Relaxed structures: AlN

In AlN, a fraction x of the Al atoms was replaced by Sc. Every composition used one cell of 8 atoms with 4 of these sites, and the atoms and the lattice relaxed.

AlN (P42/mnm), relaxed in optPBE-vdW (VASP):
{"group": "P4_2/mnm", "cell": {"a": 5.332, "c": 3.124}, "sites": [["Al", "4f", 0.177, 0.177, 0], ["N", "4g", 0.1847, 0.8153, 0]]}

AlN (P42/mnm), relaxed in HISS (our DFT code):
{"group": "P4_2/mnm", "cell": {"a": 5.256, "c": 3.084}, "sites": [["Al", "4f", 0.1768, 0.1768, 0], ["N", "4g", 0.1848, 0.8152, 0]]}

ScAl3N4 (Amm2), relaxed in HSE06 (our DFT code):
{"group": "Amm2", "cell": {"a": 3.188, "b": 7.568, "c": 7.8}, "sites": [["Al", "2a", 0, 0, 0.82], ["Al", "4e", 0.5, 0.1747, 0.5024], ["N", "2b", 0.5, 0, 0.3344], ["N", "2b", 0.5, 0, 0.6866], ["N", "4d", 0, 0.1915, 0.986], ["Sc", "2a", 0, 0, 0.1821]]}

ScAl3N4 (Amm2), relaxed in PBEsol (our DFT code):
{"group": "Amm2", "cell": {"a": 3.195, "b": 7.577, "c": 7.792}, "sites": [["Al", "2a", 0, 0, 0.8199], ["Al", "4e", 0.5, 0.1753, 0.5027], ["N", "2b", 0.5, 0, 0.3337], ["N", "2b", 0.5, 0, 0.6866], ["N", "4d", 0, 0.1913, 0.9861], ["Sc", "2a", 0, 0, 0.182]]}

ScAl3N4 (Amm2), relaxed in r2SCAN (our DFT code):
{"group": "Amm2", "cell": {"a": 3.191, "b": 7.574, "c": 7.809}, "sites": [["Al", "2a", 0, 0, 0.8201], ["Al", "4e", 0.5, 0.1748, 0.5026], ["N", "2b", 0.5, 0, 0.3348], ["N", "2b", 0.5, 0, 0.6867], ["N", "4d", 0, 0.1918, 0.9855], ["Sc", "2a", 0, 0, 0.1822]]}

ScAl3N4 (Amm2), relaxed in optPBE-vdW (VASP):
{"group": "Amm2", "cell": {"a": 3.214, "b": 7.643, "c": 7.868}, "sites": [["Al", "2a", 0, 0, 0.8201], ["Al", "4e", 0.5, 0.1751, 0.5027], ["N", "2b", 0.5, 0, 0.3348], ["N", "2b", 0.5, 0, 0.6866], ["N", "4d", 0, 0.1917, 0.9856], ["Sc", "2a", 0, 0, 0.182]]}

ScAl3N4 (Amm2), relaxed in HISS (our DFT code):
{"group": "Amm2", "cell": {"a": 3.177, "b": 7.536, "c": 7.775}, "sites": [["Al", "2a", 0, 0, 0.82], ["Al", "4e", 0.5, 0.1745, 0.5022], ["N", "2b", 0.5, 0, 0.3348], ["N", "2b", 0.5, 0, 0.6866], ["N", "4d", 0, 0.1916, 0.9859], ["Sc", "2a", 0, 0, 0.1823]]}

ScAl3N4 (Amm2), relaxed in LDA (CP2K):
{"group": "Amm2", "cell": {"a": 3.168, "b": 7.506, "c": 7.719}, "sites": [["Al", "2a", 0, 0, 0.8197], ["Al", "4e", 0.5, 0.1755, 0.5029], ["N", "2b", 0.5, 0, 0.3342], ["N", "2b", 0.5, 0, 0.6866], ["N", "4d", 0, 0.1916, 0.9858], ["Sc", "2a", 0, 0, 0.1821]]}

ScAlN2 (Cmmm), relaxed in HSE06 (our DFT code):
{"group": "Cmmm", "cell": {"a": 7.646, "b": 8.166, "c": 3.279}, "sites": [["Al", "4h", 0.1718, 0.5, 0.5], ["N", "4g", 0.1972, 0, 0], ["N", "4j", 0, 0.3319, 0.5], ["Sc", "4i", 0, 0.186, 0]]}

ScAlN2 (Cmmm), relaxed in PBEsol (our DFT code):
{"group": "Cmmm", "cell": {"a": 7.631, "b": 8.143, "c": 3.283}, "sites": [["Al", "4h", 0.173, 0.5, 0.5], ["N", "4g", 0.1963, 0, 0], ["N", "4j", 0, 0.3313, 0.5], ["Sc", "4i", 0, 0.1861, 0]]}

ScAlN2 (Cmmm), relaxed in r2SCAN (our DFT code):
{"group": "Cmmm", "cell": {"a": 7.653, "b": 8.176, "c": 3.282}, "sites": [["Al", "4h", 0.172, 0.5, 0.5], ["N", "4g", 0.1978, 0, 0], ["N", "4j", 0, 0.3322, 0.5], ["Sc", "4i", 0, 0.186, 0]]}

ScAlN2 (Cmmm), relaxed in LDA (Quantum ESPRESSO):
{"group": "Cmmm", "cell": {"a": 7.567, "b": 8.075, "c": 3.261}, "sites": [["Al", "4h", 0.1734, 0.5, 0.5], ["N", "4g", 0.1963, 0, 0], ["N", "4j", 0, 0.3312, 0.5], ["Sc", "4i", 0, 0.1861, 0]]}

ScAlN2 (Cmmm), relaxed in optPBE-vdW (VASP):
{"group": "Cmmm", "cell": {"a": 7.718, "b": 8.233, "c": 3.305}, "sites": [["Al", "4h", 0.1724, 0.5, 0.5], ["N", "4g", 0.1975, 0, 0], ["N", "4j", 0, 0.3321, 0.5], ["Sc", "4i", 0, 0.1858, 0]]}

ScAlN2 (Cmmm), relaxed in HISS (our DFT code):
{"group": "Cmmm", "cell": {"a": 7.622, "b": 8.145, "c": 3.269}, "sites": [["Al", "4h", 0.1715, 0.5, 0.5], ["N", "4g", 0.1977, 0, 0], ["N", "4j", 0, 0.3323, 0.5], ["Sc", "4i", 0, 0.1861, 0]]}

Sc3AlN4 (Amm2), relaxed in HSE06 (our DFT code):
{"group": "Amm2", "cell": {"a": 3.397, "b": 8.21, "c": 7.904}, "sites": [["Al", "2b", 0.5, 0, 0.6761], ["N", "2a", 0, 0, 0.1783], ["N", "2a", 0, 0, 0.8013], ["N", "4e", 0.5, 0.1752, 0.5141], ["Sc", "2b", 0.5, 0, 0.3231], ["Sc", "4d", 0, 0.1841, 0.9965]]}

Sc3AlN4 (Amm2), relaxed in PBEsol (our DFT code):
{"group": "Amm2", "cell": {"a": 3.399, "b": 8.174, "c": 7.857}, "sites": [["Al", "2b", 0.5, 0, 0.6773], ["N", "2a", 0, 0, 0.1781], ["N", "2a", 0, 0, 0.8019], ["N", "4e", 0.5, 0.1757, 0.5138], ["Sc", "2b", 0.5, 0, 0.3225], ["Sc", "4d", 0, 0.1846, 0.9963]]}

Sc3AlN4 (Amm2), relaxed in r2SCAN (our DFT code):
{"group": "Amm2", "cell": {"a": 3.404, "b": 8.218, "c": 7.91}, "sites": [["Al", "2b", 0.5, 0, 0.6764], ["N", "2a", 0, 0, 0.1782], ["N", "2a", 0, 0, 0.8006], ["N", "4e", 0.5, 0.1751, 0.5146], ["Sc", "2b", 0.5, 0, 0.323], ["Sc", "4d", 0, 0.1843, 0.9962]]}

Sc3AlN4 (Amm2), relaxed in optPBE-vdW (VASP):
{"group": "Amm2", "cell": {"a": 3.426, "b": 8.276, "c": 7.965}, "sites": [["Al", "2b", 0.5, 0, 0.6766], ["N", "2a", 0, 0, 0.1783], ["N", "2a", 0, 0, 0.8007], ["N", "4e", 0.5, 0.1753, 0.5146], ["Sc", "2b", 0.5, 0, 0.3231], ["Sc", "4d", 0, 0.1841, 0.9961]]}

Sc3AlN4 (Amm2), relaxed in HISS (our DFT code):
{"group": "Amm2", "cell": {"a": 3.389, "b": 8.191, "c": 7.891}, "sites": [["Al", "2b", 0.5, 0, 0.6758], ["N", "2a", 0, 0, 0.1784], ["N", "2a", 0, 0, 0.8008], ["N", "4e", 0.5, 0.1749, 0.5144], ["Sc", "2b", 0.5, 0, 0.3231], ["Sc", "4d", 0, 0.1842, 0.9965]]}

Sc3AlN4 (Amm2), relaxed in LDA (CP2K):
{"group": "Amm2", "cell": {"a": 3.378, "b": 8.102, "c": 7.782}, "sites": [["Al", "2b", 0.5, 0, 0.6778], ["N", "2a", 0, 0, 0.1781], ["N", "2a", 0, 0, 0.8017], ["N", "4e", 0.5, 0.1757, 0.514], ["Sc", "2b", 0.5, 0, 0.3223], ["Sc", "4d", 0, 0.1849, 0.9961]]}

ScN (P42/mnm), unstable to distortion according to a learned potential, relaxed in HSE06 (our DFT code):
{"group": "P4_2/mnm", "cell": {"a": 5.762, "c": 3.556}, "sites": [["N", "4g", 0.1815, 0.8185, 0], ["Sc", "4f", 0.1842, 0.1842, 0]]}

ScN (P42/mnm), unstable to distortion according to a learned potential, relaxed in r2SCAN (our DFT code):
{"group": "P4_2/mnm", "cell": {"a": 5.755, "c": 3.578}, "sites": [["N", "4g", 0.1819, 0.8181, 0], ["Sc", "4f", 0.1848, 0.1848, 0]]}

ScN (P42/mnm), unstable to distortion according to a learned potential, relaxed in optPBE-vdW (VASP):
{"group": "P4_2/mnm", "cell": {"a": 5.784, "c": 3.605}, "sites": [["N", "4g", 0.1821, 0.8179, 0], ["Sc", "4f", 0.1849, 0.1849, 0]]}

ScN (P42/mnm), unstable to distortion according to a learned potential, relaxed in HISS (our DFT code):
{"group": "P4_2/mnm", "cell": {"a": 5.764, "c": 3.542}, "sites": [["N", "4g", 0.1815, 0.8185, 0], ["Sc", "4f", 0.1839, 0.1839, 0]]}

ScN (P42/mnm), unstable to distortion according to a learned potential, relaxed in LDA (CP2K):
{"group": "P4_2/mnm", "cell": {"a": 5.539, "c": 3.641}, "sites": [["N", "4g", 0.1849, 0.8151, 0], ["Sc", "4f", 0.1898, 0.1898, 0]]}
